Crystal record: NiAg2Zn5 (I4/mmm)

The starting structure is a calculated one from the Alexandria database (agm003479550).

Method
The geometry is from r2SCAN (our DFT code, 500 eV cutoff) under symmetry constraints. Values from PBEsol (our DFT code) and the machine-learned potential MACE-MPA-0 follow a separate relaxation.

Computing times, on virtual CPUs of a shared AMD EPYC server
Method | k-points | One run
r2SCAN (our DFT code) | 9×9×9 | 64 s on 1 CPU
r2SCAN (VASP) | 9×9×9 | not given
PBEsol (our DFT code) | 9×9×9 | 42 s on 1 CPU
r2SCAN (our DFT code, second run) | 9×9×9 | 34 s on 1 CPU
HSE06 (our DFT code) | 9×9×9 | 55 s on 12 CPUs
MACE-MPA-0 | n/a | under 1 s on 1 CPU
One run is the wall time to compute the 8-atom cell from scratch, at fixed geometry with those k-points, plus any analysis of its bands, orbitals and charges, which differs between methods.

The properties listed below are for a state with no moment on Ni. The density of states is a broadened average over interpolated bands, and can be 20% or more from the value at the Fermi level itself.

Structure
Tetragonal, I4/mmm (No. 139), with a = 4.021 Å, c = 13.932 Å
Ni 2a (0, 0, 0)
Zn 2b (0, 0, 1/2), 8g (0, 1/2, 0.1129)
Ag 4e (0, 0, 0.2444)

Properties
Property | r2SCAN | PBEsol | MACE-MPA-0
Formation energy (eV/atom) | −0.082 | −0.104 | −0.094
Volume per atom (Å³) | 14.08 | 13.83 | 14.66
Bulk modulus (GPa) | n/a | 124 | 92
Density of states at E_F (states/eV per atom) | 0.27 | 0.29 | n/a
Shear modulus (GPa) | n/a | 29 | 32
Debye temperature from elasticity (K) | n/a | 252 | 264
Highest phonon at Γ (cm⁻¹) | n/a | 207 | 181

It has no band gap in r2SCAN. It has none in HSE06 either.

Stability
At 0 K, PBEsol finds no imaginary vibration at the zone centre.